Hexagonal HfNi6Si6 from first principles

The starting structure is that of ZrCo6Ge6 (P6/mmm), with Zr replaced by Hf and Ge replaced by Si and Co replaced by Ni.

Method
We optimised the atoms and lattice with plane-wave r2SCAN in VASP, keeping the symmetry. We then ran the hybrid HSE06 (VASP) on the result. For comparison we relaxed it with PBEsol (VASP) and the machine-learned potential SevenNet-0.

Computing times, on virtual CPUs of a shared Intel Xeon server
Method | k-points | One run
r2SCAN (VASP) | 7×7×4 | 4.1 min on 4 CPUs
PBEsol (VASP) | 7×7×4 | 2.5 min on 1 CPU
HSE06 (VASP) | 6×6×4 | 17 min on 16 CPUs
SevenNet-0 | n/a | under 1 s on 1 CPU
One run is the wall time to compute the 13-atom cell from scratch, at fixed geometry with those k-points, plus any analysis of its bands, orbitals and charges, which differs between methods. HSE06 (VASP) takes its exact exchange from every second k-point along each axis.

The properties listed below are for a state with no moment on Ni. HSE06 tends to make a metal's bands too wide and its moments too large, so a GGA is often nearer to measurement. The density of states is a broadened average over interpolated bands, and can be 20% or more from the value at the Fermi level itself.

Structure
{"space_group": "P6/mmm (No. 191)", "abc_angstrom": [4.9, 4.9, 7.513], "angles": [90, 90, 120], "sites": [["Si", "2d", 0.3333, 0.6667, 0.5], ["Si", "2e", 0, 0, 0.3441], ["Si", "2c", 0.3333, 0.6667, 0], ["Ni", "6i", 0, 0.5, 0.2505], ["Hf", "1a", 0, 0, 0]]}

Properties
Formation energy (eV/atom): r2SCAN gives −0.529, PBEsol gives −0.644, SevenNet-0 gives −0.554
Volume per atom (Å³): r2SCAN gives 12.02, PBEsol gives 11.96, SevenNet-0 gives 12.20
Bulk modulus (GPa): PBEsol gives 199, SevenNet-0 gives 180
Density of states within 0.4 eV of E_F (states/eV per atom): r2SCAN gives 0.51, HSE06 gives 0.33, PBEsol gives 0.54
Shear modulus (GPa): PBEsol gives 95, SevenNet-0 gives 59
Debye temperature from elasticity (K): PBEsol gives 518, SevenNet-0 gives 413

It has no band gap in r2SCAN. It has none in HSE06 either.

Stability
At 0 K, PBEsol finds it unstable, with imaginary vibration at the zone centre (down to 39i cm⁻¹).